Relaxed structures: K3W4O12

Hydrostatic pressure was applied to K3W4O12. The atoms and the lattice relaxed at each pressure.

K3W4O12 (Im-3m), at 4 GPa, relaxed in PBEsol:
{"group": "Im-3m", "cell": {"a": 7.729}, "sites": [["K", "6b", 0, 0, 0.5], ["O", "24h", 0, 0.2509, 0.2509], ["W", "8c", 0.25, 0.25, 0.25]]}

K3W4O12 (Im-3m), at 8 GPa, relaxed in PBEsol:
{"group": "Im-3m", "cell": {"a": 7.688}, "sites": [["K", "6b", 0, 0, 0.5], ["O", "24h", 0, 0.2508, 0.2508], ["W", "8c", 0.25, 0.25, 0.25]]}

K3W4O12 (Im-3m), at 12 GPa, relaxed in PBEsol:
{"group": "Im-3m", "cell": {"a": 7.65}, "sites": [["K", "6b", 0, 0, 0.5], ["O", "24h", 0, 0.2507, 0.2507], ["W", "8c", 0.25, 0.25, 0.25]]}

K3W4O12 (Im-3m), at 16 GPa, relaxed in PBEsol:
{"group": "Im-3m", "cell": {"a": 7.615}, "sites": [["K", "6b", 0, 0, 0.5], ["O", "24h", 0, 0.2507, 0.2507], ["W", "8c", 0.25, 0.25, 0.25]]}
